Relaxed structures: Si3C

One point defect at a time was put into Si3C: Si vacancy (next to 4 Si); Si vacancy (next to 1 C); Si vacancy (next to 3 C). The perfect cell has 32 atoms. Its lattice was held, and the atoms relaxed.

A neutral Si vacancy (next to 4 Si) in Si3C (R-3m), 32-atom cell, relaxed in r2SCAN (VASP):
{"group": "R3m", "cell": {"a": 6.861, "c": 34.902}, "sites": [["C", "3a", 0, 0, 0.2835], ["C", "3a", 0, 0, 0.7175], ["C", "9b", 0.0017, 0.5009, 0.2833], ["C", "9b", 0.1695, 0.339, 0.0508], ["Si", "3a", 0, 0, 0.0359], ["Si", "3a", 0, 0, 0.2288], ["Si", "3a", 0, 0, 0.5236], ["Si", "3a", 0, 0, 0.7724], ["Si", "3a", 0, 0, 0.9668], ["Si", "9b", 0.0014, 0.5007, 0.034], ["Si", "9b", 0.0064, 0.5032, 0.5326], ["Si", "9b", 0.0202, 0.5101, 0.2285], ["Si", "9b", 0.1674, 0.3348, 0.3], ["Si", "9b", 0.1728, 0.3456, 0.7995], ["Si", "9b", 0.2003, 0.4007, 0.1058]]}

A neutral Si vacancy (next to 4 Si) in Si3C (R-3m), 32-atom cell, relaxed in PBEsol (VASP):
{"group": "R3m", "cell": {"a": 6.705, "c": 35.558}, "sites": [["C", "3a", 0, 0, 0.2178], ["C", "3a", 0, 0, 0.784], ["C", "9b", 0.0029, 0.5014, 0.7836], ["C", "9b", 0.1687, 0.3374, 0.5506], ["Si", "3a", 0, 0, 0.0194], ["Si", "3a", 0, 0, 0.272], ["Si", "3a", 0, 0, 0.4667], ["Si", "3a", 0, 0, 0.5356], ["Si", "3a", 0, 0, 0.7301], ["Si", "9b", 0.0004, 0.5002, 0.5341], ["Si", "9b", 0.0123, 0.5062, 0.0323], ["Si", "9b", 0.0323, 0.5161, 0.7297], ["Si", "9b", 0.1672, 0.3343, 0.8005], ["Si", "9b", 0.1773, 0.3546, 0.3002], ["Si", "9b", 0.2044, 0.4088, 0.6044]]}
